Relaxed structures: Ba2UMnO6

In Ba2UMnO6, every Mn atom was replaced by Cr or Cu. Each began in the structure of Ba2UMnO6, and the atoms and the lattice relaxed within its symmetry.

Ba2UMnO6 (Fm-3m), spin-polarized, relaxed in PBEsol (VASP):
{"group": "Fm-3m", "cell": {"a": 8.355}, "sites": [["Ba", "8c", 0.25, 0.25, 0.25], ["Mn", "4a", 0, 0, 0], ["O", "24e", 0, 0, 0.2493], ["U", "4b", 0, 0, 0.5]]}

Ba2UMnO6 (Fm-3m), spin-polarized, relaxed in SOGGA11 (VASP):
{"group": "Fm-3m", "cell": {"a": 8.56}, "sites": [["Ba", "8c", 0.25, 0.25, 0.25], ["Mn", "4a", 0, 0, 0], ["O", "24e", 0, 0, 0.2578], ["U", "4b", 0, 0, 0.5]]}

Ba2UMnO6 (Fm-3m), spin-polarized, relaxed in r2SCAN (VASP):
{"group": "Fm-3m", "cell": {"a": 8.453}, "sites": [["Ba", "8c", 0.25, 0.25, 0.25], ["Mn", "4a", 0, 0, 0], ["O", "24e", 0, 0, 0.2529], ["U", "4b", 0, 0, 0.5]]}

Ba2UCrO6 (Fm-3m), spin-polarized, relaxed in PBEsol (VASP):
{"group": "Fm-3m", "cell": {"a": 8.24}, "sites": [["Ba", "8c", 0.25, 0.25, 0.25], ["Cr", "4a", 0, 0, 0], ["O", "24e", 0, 0, 0.2407], ["U", "4b", 0, 0, 0.5]]}

Ba2UCuO6 (Fm-3m), unstable to distortion according to a learned potential, relaxed in SOGGA11 (VASP):
{"group": "Fm-3m", "cell": {"a": 8.458}, "sites": [["Ba", "8c", 0.25, 0.25, 0.25], ["Cu", "4a", 0, 0, 0], ["O", "24e", 0, 0, 0.2568], ["U", "4b", 0, 0, 0.5]]}

Ba2UCuO6 (Fm-3m), unstable to distortion according to a learned potential, relaxed in optB88-vdW+U (VASP):
{"group": "Fm-3m", "cell": {"a": 8.429}, "sites": [["Ba", "8c", 0.25, 0.25, 0.25], ["Cu", "4a", 0, 0, 0], ["O", "24e", 0, 0, 0.2506], ["U", "4b", 0, 0, 0.5]]}

Ba2UCuO6 (Fm-3m), unstable to distortion according to a learned potential, relaxed in r2SCAN (VASP):
{"group": "Fm-3m", "cell": {"a": 8.371}, "sites": [["Ba", "8c", 0.25, 0.25, 0.25], ["Cu", "4a", 0, 0, 0], ["O", "24e", 0, 0, 0.2524], ["U", "4b", 0, 0, 0.5]]}
